Crystal record: AgCuSnBi (P3m1)

This crystal was built from AuCuSnBi (P3m1; itself made from SnCu by substitution) by replacing Au by Ag.

PBE: plane-wave DFT (VASP), gave the structure
PET-OMat-S: machine-learned potential, relaxed for itself

Computing times, on virtual CPUs of a shared server
Method | k-points | One run
PBE (VASP) | 9×9×7 | 59 s on 1 CPU
r2SCAN+rVV10 (VASP) | 9×9×7 | 12 min on 1 CPU
PET-OMat-S | n/a | under 1 s on 1 CPU
One run is the wall time to compute the 4-atom cell from scratch, at fixed geometry with those k-points, plus any analysis of its bands, orbitals and charges, which differs between methods.

The plasma energy is the unscreened one, from the bands' slopes on the Fermi surface, which was sampled on a fine grid of its own, and not on the k-mesh. It is not the plasmon's energy, which is shifted by transitions between bands. Among metals that have been measured, Drude fits to optical data mostly come within 10% of such values for simple and noble metals. They are up to about 40% lower for transition metals and their compounds, and lower still for strongly correlated ones. The mean over directions is a root mean square. Spin-orbit coupling can matter with Bi: in tests on metals with 5d elements, it lowered the plasma energy by 5% typically and 17% at most. The product ρλ of resistivity and mean free path follows from the Fermi surface alone, which was sampled on a fine grid of its own, and not on the k-mesh. It assumes one mean free path λ for all electrons, and gives neither ρ nor λ by itself. The smaller it is, the less resistivity a thin film's or wire's surfaces add. As a guide to real films it is rough: among metals that have been measured, fits to resistivity against thickness match it for some, and are larger for most, at times tenfold. The mean over directions is a harmonic one, and can be far from the value in any one direction: here the values in the basal plane and along c differ by a factor of up to 1.8. Spin-orbit coupling can matter with Bi: in tests on W and Pt, it raised ρλ by 10 to 25%.

{"space_group": "P3m1 (No. 156)", "abc_angstrom": [4.402, 4.402, 5.503], "angles": [90, 90, 120], "sites": [["Cu", "1a", 0, 0, 0.9953], ["Sn", "1c", 0.6667, 0.3333, 0.7822], ["Ag", "1a", 0, 0, 0.5087], ["Bi", "1b", 0.3333, 0.6667, 0.2139]]}

Property | PBE | PET-OMat-S
Formation energy (eV/atom) | 0.048 | 0.064
Volume per atom (Å³) | 23.09 | 23.15
Drude plasma energy (mean over directions), in eV | 6.63 | n/a
Resistivity times mean free path, ρλ (mean over directions), in 10⁻¹⁶ Ω m² | 12.1 | n/a

It has no band gap in PBE.

At 0 K, PET-OMat-S finds no imaginary vibration in a supercell of 32 atoms. In PBE it is unstable against its elements.